Relaxed structures: InAl3O6

In InAl3O6, one Al atom in 12 (site 2 of 3) was replaced by Si, Zn or Cd. All runs used one cell of 40 atoms, in which the atoms and the lattice relaxed.

Si substituting for Al (site 2 of 3) in InAl3O6 (R3), 1 in 12, relaxed in PBEsol (Quantum ESPRESSO):
{"group": "R3", "cell": {"a": 9.963, "c": 13.229}, "sites": [["Al", "3a", 0, 0, 0.3528], ["Al", "3a", 0, 0, 0.6542], ["Al", "9b", 0.1651, 0.8297, 0.9855], ["Al", "9b", 0.1657, 0.8315, 0.6841], ["Al", "9b", 0.167, 0.8326, 0.4776], ["In", "3a", 0, 0, 0.872], ["In", "9b", 0.1674, 0.3382, 0.2065], ["O", "9b", 0.008, 0.1593, 0.0805], ["O", "9b", 0.0128, 0.6709, 0.0746], ["O", "9b", 0.0402, 0.3638, 0.586], ["O", "9b", 0.0416, 0.863, 0.5824], ["O", "9b", 0.1388, 0.6776, 0.5825], ["O", "9b", 0.1493, 0.1263, 0.2456], ["O", "9b", 0.1605, 0.487, 0.0755], ["O", "9b", 0.1621, 0.0049, 0.7437], ["Si", "3a", 0, 0, 0.1471]]}

Zn substituting for Al (site 2 of 3) in InAl3O6 (R3), 1 in 12, relaxed in PBEsol (Quantum ESPRESSO):
{"group": "R3", "cell": {"a": 9.958, "c": 13.441}, "sites": [["Al", "3a", 0, 0, 0.3497], ["Al", "3a", 0, 0, 0.6519], ["Al", "9b", 0.0004, 0.4998, 0.1448], ["Al", "9b", 0.0014, 0.4987, 0.6532], ["Al", "9b", 0.0033, 0.5019, 0.35], ["In", "3a", 0, 0, 0.8651], ["In", "9b", 0.0026, 0.5019, 0.8657], ["O", "9b", 0.0083, 0.6721, 0.0793], ["O", "9b", 0.0103, 0.1847, 0.075], ["O", "9b", 0.034, 0.8552, 0.5843], ["O", "9b", 0.0347, 0.3553, 0.5818], ["O", "9b", 0.1451, 0.6791, 0.5854], ["O", "9b", 0.1584, 0.1367, 0.2576], ["O", "9b", 0.1611, 0.0071, 0.7431], ["O", "9b", 0.1614, 0.4912, 0.0784], ["Zn", "3a", 0, 0, 0.1374]]}

Cd substituting for Al (site 2 of 3) in InAl3O6 (R3), 1 in 12, spin-polarized, relaxed in PBEsol (Quantum ESPRESSO):
{"group": "R3", "cell": {"a": 10.013, "c": 13.559}, "sites": [["Al", "3a", 0, 0, 0.3523], ["Al", "3a", 0, 0, 0.6524], ["Al", "9b", 0.0004, 0.4976, 0.652], ["Al", "9b", 0.0062, 0.5029, 0.3485], ["Al", "9b", 0.1658, 0.3339, 0.4773], ["Cd", "3a", 0, 0, 0.1351], ["In", "3a", 0, 0, 0.8638], ["In", "9b", 0.1668, 0.8308, 0.1983], ["O", "9b", 0.0063, 0.6721, 0.0808], ["O", "9b", 0.011, 0.1986, 0.0733], ["O", "9b", 0.0335, 0.3548, 0.5795], ["O", "9b", 0.0357, 0.8568, 0.5848], ["O", "9b", 0.1469, 0.6796, 0.5872], ["O", "9b", 0.159, 0.1428, 0.2621], ["O", "9b", 0.1605, 0.0085, 0.7424], ["O", "9b", 0.1626, 0.4938, 0.0793]]}
